Crystal record: Cr2Sb2Fe2O9 (P21/c)

The starting structure is that of Bi2Fe4O9 (Pbam), with the Fe on one of its sites replaced by Cr, and Bi replaced by Sb.

VASP relaxed the atoms and the lattice in PBE+U, with PBE PAW potentials (O, Cr_pv, Fe_pv, Sb), a 520 eV cutoff, Gaussian smearing of 0.05 eV, U = 3.7 eV on Cr d, U = 5.3 eV on Fe d and 3×3×4 k-points along the computed cell's own vectors. r2SCAN was run once at that geometry, with no U, from the same starting spins. Its potential for Cr has the 3p shell in the core. The spins are collinear and spin–orbit coupling is left out, so no moment has an orbital part. An atom's moment is the part within a sphere round it, so the atoms' moments needn't add up to the cell's. In a test, such moments on V to Ni lay typically 0.2 to 0.4 μB from measured ordered moments. In a test, a search of spin orders like the one below ended with antiparallel spins for three in four known antiferromagnets, and with parallel ones for seven in eight ferromagnets.

Computing times, on virtual CPUs of a shared Intel Xeon server
Method | k-points | Work | Runs | Total CPU time
PBE+U (VASP) | 3×3×4 | 1 cell of 30 atoms, relaxed | 6 | 4.5 h
r2SCAN (VASP) | 3×3×4 | 1 cell of 30 atoms, fixed geometry | 1 | 1.9 h
A total includes any relaxation, mostly from another method's geometry, and further runs for band edges, spin states, other properties or references, whose cells and meshes can differ.

The relaxed crystal lies within 0.1 Å of the higher symmetry Pbam. In a test of crystals so near a higher symmetry, about one in twenty had stopped over 1 meV per atom short of its minimum. The PBE+U formation energy is against the pure elements, each relaxed by the same method but with no U on Cr or Fe. It includes the fitted corrections of Wang et al. (2021) that the Materials Project uses: −0.687 eV for each O, −1.999 eV for each Cr and −2.256 eV for each Fe. In a test on known compounds, such values lay typically 0.05 eV per atom from measured enthalpies, and over 0.18 in one case of ten. It doesn't show whether the crystal is stable against other compounds.

The crystal is monoclinic (P21/c). Its 30-atom cell in POSCAR format:
Cr2Sb2Fe2O9
1.0
8.1384 0 -0.0091
0 8.3175 0
-0.0068 0 6.063
O Cr Fe Sb
18 4 4 4
Direct
0.5 0.5 0.5
0 0 0.5
0.8588 0.299 0.2376
0.1415 0.7007 0.2388
0.3585 0.2007 0.7612
0.6412 0.799 0.7624
0.1412 0.701 0.7624
0.8585 0.2993 0.7612
0.6415 0.7993 0.2388
0.3588 0.201 0.2376
0.6271 0.0984 0.4991
0.3729 0.9016 0.5009
0.1271 0.4016 0.4991
0.8729 0.5984 0.5009
0.6447 0.0806 0.9992
0.3553 0.9194 0.0008
0.1447 0.4194 0.9992
0.8553 0.5806 0.0008
0.0015 0.4999 0.2544
0.4985 0.9999 0.7456
0.9985 0.5001 0.7456
0.5015 0.0001 0.2544
0.8498 0.1642 0.4993
0.1502 0.8358 0.5007
0.3498 0.3358 0.4993
0.6502 0.6642 0.5007
0.6865 0.3256 0.9995
0.3135 0.6744 0.0005
0.1865 0.1744 0.9995
0.8135 0.8256 0.0005

Spin moments in μB, in the same order of atoms:
PBE+U: 0.00 0.00 0.07 −0.09 −0.09 0.07 −0.07 0.09 0.09 −0.07 0.11 −0.11 −0.11 0.11 0.00 0.00 0.00 0.00 2.90 2.90 −2.90 −2.90 4.20 −4.20 −4.20 4.20 0.01 −0.01 −0.01 0.01
r2SCAN: 0.00 0.00 0.10 −0.11 −0.11 0.10 −0.10 0.11 0.11 −0.10 0.15 −0.15 −0.15 0.15 0.00 0.00 0.00 0.00 2.82 2.82 −2.82 −2.82 3.97 −3.97 −3.97 3.97 0.02 −0.02 −0.02 0.02

Net spin moment of the 30-atom cell: PBE+U gives 0.00 μB, r2SCAN gives 0.00 μB
Formation energy: PBE+U gives −1.946 eV/atom
Volume: PBE+U gives 13.68 Å³ per atom

In PBE+U the state given has antiparallel spins that cancel, and a gap at the computed k-points. Its spins started with sizes of 4 μB on Cr and 5 μB on Fe. The crystal was first relaxed from a start with parallel spins, and two other patterns of signs were then tried at that geometry. The lower lay 74 meV per atom of Cr or Fe below the first state, so it was relaxed in its turn and is the one given. The first had parallel spins, with a net moment of 32.00 μB for this cell. An order that wasn't tried may lie lower. The relaxation kept the symmetry of the atoms and their starting spins. Any distortions of under 0.02 Å were then averaged out. The crystal started in the space group Pbam and ended in P21/c. That change may belong to this one state at 0 K, and need not be seen in a sample.